Relaxed structures: CuAg5Sn2

A uniaxial stress strained CuAg5Sn2 along [001]. Positive strain is tensile. Indices refer to the conventional cell of the ordered crystal (Pm). The atoms and the rest of the lattice relaxed, so that the only stress is the imposed one.

CuAg5Sn2 (Pm), relaxed in r2SCAN (VASP):
{"group": "Pm", "cell": {"a": 5.098, "b": 4.746, "c": 5.98, "beta": 90.13}, "sites": [["Ag", "1a", 0.1667, 0, 0.2509], ["Ag", "1a", 0.6752, 0, 0.5032], ["Ag", "1b", 0.3243, 0.5, 0.9974], ["Ag", "1b", 0.8285, 0.5, 0.2487], ["Ag", "1b", 0.8453, 0.5, 0.7512], ["Cu", "1a", 0.1656, 0, 0.7495], ["Sn", "1a", 0.6721, 0, 0.9898], ["Sn", "1b", 0.3224, 0.5, 0.5092]]}

CuAg5Sn2 (Pm), -0.5% uniaxial strain along [001], relaxed in r2SCAN (VASP):
{"group": "Pm", "cell": {"a": 5.113, "b": 4.752, "c": 5.947, "beta": 90.16}, "sites": [["Ag", "1a", 0.1658, 0, 0.2509], ["Ag", "1a", 0.675, 0, 0.5029], ["Ag", "1b", 0.3245, 0.5, 0.9979], ["Ag", "1b", 0.8291, 0.5, 0.2489], ["Ag", "1b", 0.8459, 0.5, 0.7514], ["Cu", "1a", 0.1655, 0, 0.7487], ["Sn", "1a", 0.6709, 0, 0.9901], ["Sn", "1b", 0.3233, 0.5, 0.5092]]}

CuAg5Sn2 (Pm), -1% uniaxial strain along [001], relaxed in r2SCAN (VASP):
{"group": "Pm", "cell": {"a": 5.126, "b": 4.758, "c": 5.918, "beta": 90.18}, "sites": [["Ag", "1a", 0.1652, 0, 0.2511], ["Ag", "1a", 0.6752, 0, 0.5024], ["Ag", "1b", 0.3243, 0.5, 0.9985], ["Ag", "1b", 0.8295, 0.5, 0.2487], ["Ag", "1b", 0.8463, 0.5, 0.7512], ["Cu", "1a", 0.1656, 0, 0.7489], ["Sn", "1a", 0.6697, 0, 0.9901], ["Sn", "1b", 0.3241, 0.5, 0.5091]]}

CuAg5Sn2 (Pm), -1.5% uniaxial strain along [001], relaxed in r2SCAN (VASP):
{"group": "Pm", "cell": {"a": 5.14, "b": 4.763, "c": 5.888, "beta": 90.2}, "sites": [["Ag", "1a", 0.1645, 0, 0.2512], ["Ag", "1a", 0.6754, 0, 0.502], ["Ag", "1b", 0.3242, 0.5, 0.9989], ["Ag", "1b", 0.83, 0.5, 0.2486], ["Ag", "1b", 0.8467, 0.5, 0.7512], ["Cu", "1a", 0.1656, 0, 0.7488], ["Sn", "1a", 0.6686, 0, 0.9903], ["Sn", "1b", 0.3249, 0.5, 0.5091]]}

CuAg5Sn2 (Pm), -1.5% uniaxial strain along [001], relaxed in PBEsol (VASP):
{"group": "Pm", "cell": {"a": 5.098, "b": 4.716, "c": 5.792, "beta": 90.36}, "sites": [["Ag", "1a", 0.1638, 0, 0.2516], ["Ag", "1a", 0.6763, 0, 0.5013], ["Ag", "1b", 0.3241, 0.5, 0.9995], ["Ag", "1b", 0.832, 0.5, 0.2483], ["Ag", "1b", 0.8475, 0.5, 0.7509], ["Cu", "1a", 0.1624, 0, 0.7487], ["Sn", "1a", 0.6648, 0, 0.9913], ["Sn", "1b", 0.3291, 0.5, 0.5084]]}

CuAg5Sn2 (Pm), -1.5% uniaxial strain along [001], other dimensions held, relaxed in r2SCAN (VASP):
{"group": "Pm", "cell": {"a": 5.101, "b": 4.746, "c": 5.888, "beta": 90.17}, "sites": [["Ag", "1a", 0.1654, 0, 0.251], ["Ag", "1a", 0.6749, 0, 0.5023], ["Ag", "1b", 0.3247, 0.5, 0.9986], ["Ag", "1b", 0.8297, 0.5, 0.2489], ["Ag", "1b", 0.846, 0.5, 0.7513], ["Cu", "1a", 0.1651, 0, 0.7487], ["Sn", "1a", 0.6696, 0, 0.9903], ["Sn", "1b", 0.3245, 0.5, 0.5089]]}

CuAg5Sn2 (Pm), -1.5% uniaxial strain along [001], other dimensions held, relaxed in PBEsol (VASP):
{"group": "Pm", "cell": {"a": 5.059, "b": 4.701, "c": 5.792, "beta": 90.29}, "sites": [["Ag", "1a", 0.1645, 0, 0.2514], ["Ag", "1a", 0.6755, 0, 0.5017], ["Ag", "1b", 0.3246, 0.5, 0.9992], ["Ag", "1b", 0.8315, 0.5, 0.2485], ["Ag", "1b", 0.8465, 0.5, 0.7511], ["Cu", "1a", 0.163, 0, 0.7486], ["Sn", "1a", 0.6662, 0, 0.9914], ["Sn", "1b", 0.3281, 0.5, 0.5082]]}
